Relaxed structures: Sn3Ge3H2

The hydrogen that caps both faces of a (10-10) film of SnGe was replaced by F, Cl or Br. The film has 16 atoms in its cell. They relaxed, at the in-plane lattice that an earlier step gave it.

A sheet of Sn3Ge3H2, relaxed in PBEsol:
16
Lattice="4.2872 0 0 0 7.2086 0 0 0 24.7942" pbc="T T F"
H 2.144 3.291 6.16
H 2.144 6.946 7.03
Sn 2.144 3.049 7.874
Ge 2.144 0.452 8.419
Sn 0 4.224 9.172
Ge 0 6.873 9.483
Sn 0 3.044 11.699
Ge 0 0.377 11.845
Ge 2.144 6.832 12.949
Sn 2.144 4.165 13.095
Ge 2.144 0.335 15.311
Sn 2.144 2.984 15.622
Ge 0 6.757 16.375
Sn 0 4.16 16.92
H 0 0.263 17.764
H 0 3.917 18.634

A sheet of Sn3Ge3H2, with F for the outermost H, relaxed in PBEsol:
16
Lattice="4.2872 0 0 0 7.2086 0 0 0 25.7509" pbc="T T F"
F 2.144 3.253 6.391
F 2.144 6.589 7.468
Sn 2.144 3.027 8.302
Ge 2.144 0.4 8.911
Sn 0 4.233 9.61
Ge 0 6.859 9.996
Sn 0 3.045 12.159
Ge 0 0.378 12.344
Ge 2.144 6.831 13.407
Sn 2.144 4.164 13.592
Ge 2.144 0.349 15.755
Sn 2.144 2.975 16.141
Ge 0 6.809 16.84
Sn 0 4.182 17.448
F 0 0.619 18.283
F 0 3.955 19.36

A sheet of Sn3Ge3H2, with Cl for the outermost H, relaxed in PBEsol:
16
Lattice="4.2872 0 0 0 7.2086 0 0 0 26.6421" pbc="T T F"
Cl 2.144 3.109 6.403
Cl 2.144 6.468 7.509
Sn 2.144 3.03 8.735
Ge 2.144 0.423 9.362
Sn 0 4.229 10.046
Ge 0 6.856 10.438
Sn 0 3.046 12.602
Ge 0 0.379 12.786
Ge 2.144 6.83 13.856
Sn 2.144 4.163 14.04
Ge 2.144 0.353 16.204
Sn 2.144 2.98 16.596
Ge 0 6.786 17.28
Sn 0 4.179 17.907
Cl 0 0.741 19.133
Cl 0 4.099 20.239

A sheet of Sn3Ge3H2, with Br for the outermost H, relaxed in PBEsol:
16
Lattice="4.2872 0 0 0 7.2086 0 0 0 26.9985" pbc="T T F"
Br 2.144 3.011 6.41
Br 2.144 6.399 7.568
Sn 2.144 3.038 8.897
Ge 2.144 0.44 9.553
Sn 0 4.232 10.216
Ge 0 6.859 10.617
Sn 0 3.046 12.778
Ge 0 0.378 12.964
Ge 2.144 6.83 14.034
Sn 2.144 4.162 14.221
Ge 2.144 0.35 16.382
Sn 2.144 2.977 16.782
Ge 0 6.768 17.446
Sn 0 4.171 18.102
Br 0 0.81 19.43
Br 0 4.198 20.589
